Relaxed structures: Pb2ZrSnO6

Hydrostatic pressure was applied to Pb2ZrSnO6. The atoms and the lattice relaxed at each pressure.

Pb2ZrSnO6 (P4/mmm), at 4 GPa, relaxed in r2SCAN (VASP):
{"group": "P4/mmm", "cell": {"a": 4.103, "c": 8.138}, "sites": [["O", "2e", 0, 0.5, 0.5], ["O", "2f", 0, 0.5, 0], ["O", "2h", 0.5, 0.5, 0.2461], ["Pb", "2g", 0, 0, 0.2458], ["Sn", "1c", 0.5, 0.5, 0], ["Zr", "1d", 0.5, 0.5, 0.5]]}

Pb2ZrSnO6 (P4/mmm), at 4 GPa, relaxed in LDA (VASP):
{"group": "P4/mmm", "cell": {"a": 4.063, "c": 8.047}, "sites": [["O", "2e", 0, 0.5, 0.5], ["O", "2f", 0, 0.5, 0], ["O", "2h", 0.5, 0.5, 0.2467], ["Pb", "2g", 0, 0, 0.2465], ["Sn", "1c", 0.5, 0.5, 0], ["Zr", "1d", 0.5, 0.5, 0.5]]}

Pb2ZrSnO6 (P4/mmm), at 8 GPa, relaxed in r2SCAN (VASP):
{"group": "P4/mmm", "cell": {"a": 4.075, "c": 8.085}, "sites": [["O", "2e", 0, 0.5, 0.5], ["O", "2f", 0, 0.5, 0], ["O", "2h", 0.5, 0.5, 0.2462], ["Pb", "2g", 0, 0, 0.2461], ["Sn", "1c", 0.5, 0.5, 0], ["Zr", "1d", 0.5, 0.5, 0.5]]}

Pb2ZrSnO6 (P4/mmm), at 8 GPa, relaxed in LDA (VASP):
{"group": "P4/mmm", "cell": {"a": 4.036, "c": 7.997}, "sites": [["O", "2e", 0, 0.5, 0.5], ["O", "2f", 0, 0.5, 0], ["O", "2h", 0.5, 0.5, 0.2467], ["Pb", "2g", 0, 0, 0.2467], ["Sn", "1c", 0.5, 0.5, 0], ["Zr", "1d", 0.5, 0.5, 0.5]]}

Pb2ZrSnO6 (P4/mmm), at 16 GPa, relaxed in r2SCAN (VASP):
{"group": "P4/mmm", "cell": {"a": 4.026, "c": 7.992}, "sites": [["O", "2e", 0, 0.5, 0.5], ["O", "2f", 0, 0.5, 0], ["O", "2h", 0.5, 0.5, 0.2464], ["Pb", "2g", 0, 0, 0.2466], ["Sn", "1c", 0.5, 0.5, 0], ["Zr", "1d", 0.5, 0.5, 0.5]]}

Pb2ZrSnO6 (P4/mmm), at 16 GPa, relaxed in LDA (VASP):
{"group": "P4/mmm", "cell": {"a": 3.989, "c": 7.909}, "sites": [["O", "2e", 0, 0.5, 0.5], ["O", "2f", 0, 0.5, 0], ["O", "2h", 0.5, 0.5, 0.2468], ["Pb", "2g", 0, 0, 0.2471], ["Sn", "1c", 0.5, 0.5, 0], ["Zr", "1d", 0.5, 0.5, 0.5]]}
